CdAl2O4 (P21/m)

This crystal was built from CaAl2O4 (P21/m) by replacing Ca by Cd.

How was it computed?
Structure relaxed by HSE06 in the program VASP. Relaxed separately: r2SCAN (VASP), the machine-learned potential SevenNet-l3i5+D3(BJ) and PBEsol (VASP).

Computing times, on virtual CPUs of a shared Intel Xeon server
Method | k-points | One run
HSE06 (VASP) | 3×4×2 | 7.5 min on 16 CPUs
PBEsol (VASP) | 5×7×4 | 3 min on 1 CPU
r2SCAN (VASP) | 5×7×4 | 4 min on 2 CPUs
HSEsol (VASP) | 3×4×2 | 3.3 min on 16 CPUs
SevenNet-l3i5+D3(BJ) | n/a | 2 s on 1 CPU
One run is the wall time to compute the 14-atom cell from scratch, at fixed geometry with those k-points, plus any analysis of its bands, orbitals and charges, which differs between methods. Semilocal runs correct the energies, forces and stresses of HSE06 (VASP) for a coarse k-mesh, and a single run's time leaves them out.

The HSE06 k-mesh is coarse, which can put its gap about 0.05 eV off.

Where are the atoms?
{"space_group": "P21/m (No. 11)", "abc_angstrom": [5.558, 3.723, 7.047], "angles": [90, 101.41, 90], "sites": [["O", "2e", 0.0425, 0.75, 0.6958], ["O", "2e", 0.143, 0.75, 0.0727], ["O", "2e", 0.4446, 0.25, 0.3075], ["O", "2e", 0.6423, 0.75, 0.0711], ["Al", "2e", 0.6538, 0.25, 0.1283], ["Al", "2e", 0.1567, 0.25, 0.1152], ["Cd", "2e", 0.2319, 0.75, 0.433]]}

Al has 6 O at 1.88 to 1.98 Å; Cd has 7 O at 2.30 to 2.49 Å.

What does the calculation predict?
Property | HSE06 | r2SCAN | SevenNet-l3i5+D3(BJ) | PBEsol
Band gap (eV) | 4.28 | 3.18 | n/a | 2.53
Formation energy (eV/atom) | −2.560 | −2.736 | −2.485 | −2.518
Volume per atom (Å³) | 10.21 | 10.22 | 10.45 | 10.25
Bulk modulus (GPa) | n/a | n/a | 134 | n/a
Harmonic-mean electron mass (m_e) | n/a | 0.386 | n/a | 0.342

In HSE06 the gap is direct; the valence edge is mainly O p; the conduction edge is mainly Cd s and O s.

What is known of its stability?
At 0 K, SevenNet-l3i5+D3(BJ) finds no imaginary vibration in a supercell of 56 atoms.